MnNi5Cu2 (I4/mmm)

The starting structure is a calculated one from the Alexandria database (agm005879797).

How was it computed?
The geometry is from PBEsol (VASP, 500 eV cutoff) under symmetry constraints. Single-point runs followed with r2SCAN (VASP). Values from the machine-learned potential MACE-MPA-0 follow a separate relaxation.

Computing times, on virtual CPUs of a shared Intel Xeon server
Method | k-points | One run
PBEsol (VASP) | 11×11×11 | not given
r2SCAN (VASP) | 11×11×11 | not given
r2SCAN-L (VASP) | 11×11×11 | not given
MACE-MPA-0 | n/a | under 1 s on 1 CPU
PBEsol+DMFT (w2dynamics) | 12×12×12 | 11 min on 16 CPUs
One run is the wall time to compute the 8-atom cell from scratch, at fixed geometry with those k-points, plus any analysis of its bands, orbitals and charges, which differs between methods. DMFT's k-points and times are for primitive cells, which can have fewer atoms, and one run covers its bands and all the iterations of its loop.

The formation energy's elemental references include antiferromagnetic fcc Mn. The density of states is a broadened average over interpolated bands, and can be 20% or more from the value at the Fermi level itself. Bulk MnNi5Cu2 was computed with parallel spins. At its relaxed geometry under PBEsol, one antiparallel start ends within 15 meV per magnetic atom, so the true order is left open. The k-mesh alone can make changes of about 3% in the density of states, so its trend here is hardly resolved.

What does the calculation predict?
Property | PBEsol | MACE-MPA-0 | r2SCAN
Formation energy (eV/atom) | −0.022 | −0.042 | n/a
Spin moment per atom (μB) | 0.65 | n/a | 0.79
Volume per atom (Å³) | 10.79 | 11.46 | n/a
Bulk modulus (GPa) | n/a | 166 | n/a
Density of states at E_F (states/eV per atom) | 1.12 | n/a | 0.54

It has no band gap in PBEsol, and the states at the Fermi level are mainly Ni d. Dynamical mean-field theory (PBEsol+DMFT in w2dynamics; U = 6 eV and J = 0.76 eV on Mn d; U = 8.5 eV and J = 0.93 eV on Ni d) describes the paramagnet at 600 K. Such results depend on U and J. The paramagnet is a metal whose carriers scatter off the localised d electrons of Mn, so no mass enhancement is given. It has unscreened d moments of up to 3.3 μB.

What is known of its stability?
At 0 K, MACE-MPA-0 finds no imaginary vibration in a supercell of 32 atoms.

Where are the atoms?
data_MnNi5Cu2
_symmetry_space_group_name_H-M 'I4/mmm'
_symmetry_Int_Tables_number 139
_cell_length_a 3.525
_cell_length_b 3.525
_cell_length_c 13.895
_cell_angle_alpha 90
_cell_angle_beta 90
_cell_angle_gamma 90
loop_
_atom_site_label
_atom_site_fract_x
_atom_site_fract_y
_atom_site_fract_z
Mn1 0 0 0
Ni1 0 0 0.5
Ni2 0 0.5 0.1234
Cu1 0 0 0.2506